PtPd4InGe (P4/mmm)

The starting structure is a calculated one from the Open Quantum Materials Database.

Structure relaxed by r2SCAN in our DFT code. Relaxed separately: the hybrid HSE06 (our DFT code), PBEsol (our DFT code) and the machine-learned potential MACE-MPA-0.

Computing times, on virtual CPUs of a shared AMD EPYC server
Method | k-points | One run
r2SCAN (our DFT code) | 9×9×5 | 45 s on 1 CPU
r2SCAN (VASP) | 9×9×5 | not given
PBEsol (our DFT code) | 9×9×5 | 20 s on 1 CPU
r2SCAN+SOC (our DFT code) | 9×9×5 | 85 s on 1 CPU
r2SCAN-L (VASP) | 9×9×5 | not given
HSE06 (our DFT code) | 7×7×4 | 37 s on 4 CPUs
HSE12s (our DFT code) | 7×7×4 | 39 s on 4 CPUs
MACE-MPA-0 | n/a | under 1 s on 1 CPU
One run is the wall time to compute the 7-atom cell from scratch, at fixed geometry with those k-points, plus any analysis of its bands, orbitals and charges, which differs between methods.

HSE06 tends to make a metal's bands too wide and its moments too large, so a GGA is often nearer to measurement. The density of states is a broadened average over interpolated bands, and can be 20% or more from the value at the Fermi level itself.

The crystal is tetragonal (P4/mmm). Its primitive cell in POSCAR format:
PtPd4InGe
1.0
4.0166 0 0
0 4.0166 0
0 0 7.0113
Ge Pd In Pt
1 4 1 1
Direct
0 0 0.5
0 0.5 0.2889
0 0.5 0.7111
0.5 0 0.2889
0.5 0 0.7111
0.5 0.5 0
0 0 0

Formation energy (eV/atom): r2SCAN gives −0.508, HSE06 gives −0.661, PBEsol gives −0.485, MACE-MPA-0 gives −0.478
Volume per atom (Å³): r2SCAN gives 16.16, HSE06 gives 16.11, PBEsol gives 15.86, MACE-MPA-0 gives 16.58
Bulk modulus (GPa): HSE06 gives 167, PBEsol gives 180, MACE-MPA-0 gives 147
Density of states at E_F (states/eV per atom): r2SCAN gives 0.34, HSE06 gives 0.27, PBEsol gives 0.42
Shear modulus (GPa): HSE06 gives 59, PBEsol gives 61, MACE-MPA-0 gives 51
Debye temperature from elasticity (K): HSE06 gives 294, PBEsol gives 299, MACE-MPA-0 gives 274
Highest phonon at Γ (cm⁻¹): HSE06 gives 240, PBEsol gives 248, MACE-MPA-0 gives 224

It has no band gap in r2SCAN. It has none in HSE06 or HSE12s either.

At 0 K, PBEsol finds no imaginary vibration at the zone centre.